Relaxed structures: KCaBiI6

Biaxial strain was applied to KCaBiI6 in the (0001) plane. Positive strain is tensile. The atoms and the rest of the lattice relaxed, so that the only stress is the imposed one.

KCaBiI6 (P312), -0.8% biaxial strain in the (0001) plane, relaxed in r2SCAN:
{"group": "P312", "cell": {"a": 7.917, "c": 7.726}, "sites": [["Bi", "1f", "2/3", "1/3", 0.5], ["Ca", "1d", "1/3", "2/3", 0.5], ["I", "6l", 0.3638, 0.0031, 0.7342], ["K", "1a", 0, 0, 0]]}

KCaBiI6 (P312), -0.8% biaxial strain in the (0001) plane, relaxed in PBEsol:
{"group": "P312", "cell": {"a": 7.831, "c": 7.599}, "sites": [["Bi", "1f", "2/3", "1/3", 0.5], ["Ca", "1d", "1/3", "2/3", 0.5], ["I", "6l", 0.3675, 0.0017, 0.7381], ["K", "1a", 0, 0, 0]]}

KCaBiI6 (P312), +0.8% biaxial strain in the (0001) plane, relaxed in r2SCAN:
{"group": "P312", "cell": {"a": 8.045, "c": 7.571}, "sites": [["Bi", "1f", "2/3", "1/3", 0.5], ["Ca", "1d", "1/3", "2/3", 0.5], ["I", "6l", 0.3672, 0.0039, 0.7361], ["K", "1a", 0, 0, 0]]}

KCaBiI6 (P312), +0.8% biaxial strain in the (0001) plane, relaxed in PBEsol:
{"group": "P312", "cell": {"a": 7.957, "c": 7.431}, "sites": [["Bi", "1f", "2/3", "1/3", 0.5], ["Ca", "1d", "1/3", "2/3", 0.5], ["I", "6l", 0.3709, 0.0024, 0.7403], ["K", "1a", 0, 0, 0]]}

KCaBiI6 (P312), +1.6% biaxial strain in the (0001) plane, relaxed in r2SCAN:
{"group": "P312", "cell": {"a": 8.109, "c": 7.499}, "sites": [["Bi", "1f", "2/3", "1/3", 0.5], ["Ca", "1d", "1/3", "2/3", 0.5], ["I", "6l", 0.3685, 0.0043, 0.7366], ["K", "1a", 0, 0, 0]]}

KCaBiI6 (P312), +1.6% biaxial strain in the (0001) plane, relaxed in PBEsol:
{"group": "P312", "cell": {"a": 8.021, "c": 7.359}, "sites": [["Bi", "1f", "2/3", "1/3", 0.5], ["Ca", "1d", "1/3", "2/3", 0.5], ["I", "6l", 0.372, 0.0028, 0.7409], ["K", "1a", 0, 0, 0]]}

KCaBiI6 (P312), +1.6% biaxial strain in the (0001) plane, other dimensions held, relaxed in r2SCAN:
{"group": "P312", "cell": {"a": 8.109, "c": 7.649}, "sites": [["Bi", "1f", "2/3", "1/3", 0.5], ["Ca", "1d", "1/3", "2/3", 0.5], ["I", "6l", 0.3684, 0.0044, 0.7328], ["K", "1a", 0, 0, 0]]}

KCaBiI6 (P312), +1.6% biaxial strain in the (0001) plane, other dimensions held, relaxed in PBEsol:
{"group": "P312", "cell": {"a": 8.021, "c": 7.51}, "sites": [["Bi", "1f", "2/3", "1/3", 0.5], ["Ca", "1d", "1/3", "2/3", 0.5], ["I", "6l", 0.3718, 0.003, 0.7367], ["K", "1a", 0, 0, 0]]}
